Relaxed structures: CuMoSe4

The Cu and Mo atoms of CuMoSe4 were arranged in different patterns on the sites that they share. All patterns used one cell of 24 atoms with 8 of these sites, and the atoms and the lattice relaxed.

CuMoSe4 (P-1), P-1 order with 0% unlike pairs, relaxed in PBEsol:
{"group": "P-1", "cell": {"a": 5.326, "b": 6.245, "c": 7.046, "alpha": 86.32, "beta": 85.7, "gamma": 87.69}, "sites": [["Cu", "2i", 0.008, 0.7333, 0.6297], ["Mo", "2i", 0.4889, 0.7871, 0.1161], ["Se", "2i", 0.1956, 0.9425, 0.8922], ["Se", "2i", 0.2273, 0.4437, 0.0989], ["Se", "2i", 0.2673, 0.9432, 0.3932], ["Se", "2i", 0.3124, 0.4339, 0.6004]]}

CuMoSe4 (P-1), P-1 order with 0% unlike pairs, relaxed in r2SCAN (doubtful: this method may have relaxed the cell to another structure than the given one):
{"group": "P-1", "cell": {"a": 5.625, "b": 6.141, "c": 7.404, "alpha": 84.64, "beta": 79.74, "gamma": 85.69}, "sites": [["Cu", "2i", 0.0633, 0.7556, 0.6578], ["Mo", "2i", 0.4776, 0.7829, 0.1126], ["Se", "2i", 0.2135, 0.9471, 0.9006], ["Se", "2i", 0.2285, 0.4373, 0.1099], ["Se", "2i", 0.2496, 0.9591, 0.3817], ["Se", "2i", 0.3315, 0.4373, 0.6109]]}

CuMoSe4 (P1), P1 order with 50% unlike pairs, relaxed in PBEsol:
24
Lattice="-5.2316 6.3932 0.5257 -5.2531 -6.0394 0.4502 -4.9037 0.3219 7.5504" pbc="T T T"
Cu -2.758 -1.156 0.815
Se -1.018 0.47 0.817
Se -4.14 -3.186 1.023
Se -4.023 2.769 1.223
Se -6.392 0.622 1.501
Cu -7.905 -1.265 1.783
Se -3.467 -0.156 3.126
Se -6.783 3.588 3.333
Se -6.439 -2.349 3.393
Mo -5.119 1.733 3.373
Se -8.973 -0.096 3.645
Cu -10.305 2.02 3.592
Mo -4.977 -1.036 4.866
Se -6.675 0.687 5.021
Se -8.55 -3.158 5.097
Mo -10.318 -1.498 5.14
Se -11.716 0.682 5.245
Se -8.785 3.174 5.244
Se -9.387 0.129 7.008
Mo -7.711 1.807 7.061
Se -11.217 -2.332 7.352
Cu -12.659 2.215 7.498
Se -11.184 4.144 7.465
Se -14.158 0.3 7.697
